Relaxed structures: MoIr3

In MoIr3, every Mo atom was replaced by W or Re. Each began in the structure of MoIr3, and the atoms and the lattice relaxed within its symmetry.

MoIr3 (P63/mmc), relaxed in TPSS (VASP):
{"group": "P6_3/mmc", "cell": {"a": 5.514, "c": 4.402}, "sites": [["Ir", "6h", 0.1663, 0.3326, 0.25], ["Mo", "2d", "1/3", "2/3", 0.75]]}

WIr3 (P63/mmc), relaxed in TPSS (VASP):
{"group": "P6_3/mmc", "cell": {"a": 5.512, "c": 4.406}, "sites": [["Ir", "6h", 0.1666, 0.3332, 0.25], ["W", "2d", "1/3", "2/3", 0.75]]}

ReIr3 (P63/mmc), relaxed in AM05 (Quantum ESPRESSO):
{"group": "P6_3/mmc", "cell": {"a": 5.454, "c": 4.347}, "sites": [["Ir", "6h", 0.1671, 0.3343, 0.25], ["Re", "2d", "1/3", "2/3", 0.75]]}

ReIr3 (P63/mmc), relaxed in TPSS (VASP):
{"group": "P6_3/mmc", "cell": {"a": 5.497, "c": 4.385}, "sites": [["Ir", "6h", 0.1673, 0.3346, 0.25], ["Re", "2d", "1/3", "2/3", 0.75]]}
